Computed properties of Nb3TiS8 (C2/m)

This crystal was derived from Nb3TiO8 (C2/m; itself made from NbO2 by substitution) by replacing O by S.

How was it computed?
Structure relaxed by PBE in the program VASP. Relaxed separately: the machine-learned potential SevenNet-l3i5.

Computing times, on virtual CPUs of a shared server
Method | k-points | One run
PBE (VASP) | 6×6×6 | 2.9 min on 12 CPUs
rSCAN (VASP) | 6×6×6 | 4.2 min on 12 CPUs
SevenNet-l3i5 | n/a | under 1 s on 1 CPU
One run is the wall time to compute the 12-atom cell from scratch, at fixed geometry with those k-points, plus any analysis of its bands, orbitals and charges, which differs between methods.

A machine-learned potential finds that this structure, once disturbed, distorts and gains at least 10 meV per atom. The density of states is a broadened average over interpolated bands, and can be 20% or more from the value at the Fermi level itself. The formation energy's elemental references include the S8 molecule.

What does the calculation predict?
Formation energy (eV/atom): PBE gives −0.957, SevenNet-l3i5 gives −0.928
Volume per atom (Å³): PBE gives 20.31, SevenNet-l3i5 gives 20.45
Density of states within 0.4 eV of E_F (states/eV per atom): PBE gives 0.53

It has no band gap in PBE, and the states at the Fermi level are mainly Nb d and S p.

What is known of its stability?
At 0 K, SevenNet-l3i5 finds almost no stiffness against one strain.

Where are the atoms?
The crystal is monoclinic (C2/m). Its primitive cell in extended XYZ format, in Å:
12
Lattice="-6.8796 0.277 0.0166 -3.3689 6.0047 0.0166 -0.0525 0.0322 -6.0363" pbc="T T T"
S -3.652 2.238 -4.24
S -4.955 1.092 -1.2
S -1.513 0.927 -1.789
S -5.346 5.222 -4.803
S -8.788 5.386 -4.214
S -3.222 3.92 -1.2
S -6.649 4.076 -1.763
S -7.079 2.394 -4.803
Ti -5.124 3.141 0.017
Nb -3.466 0.155 -3.01
Nb 0 0 0
Nb -1.711 3.018 -3.01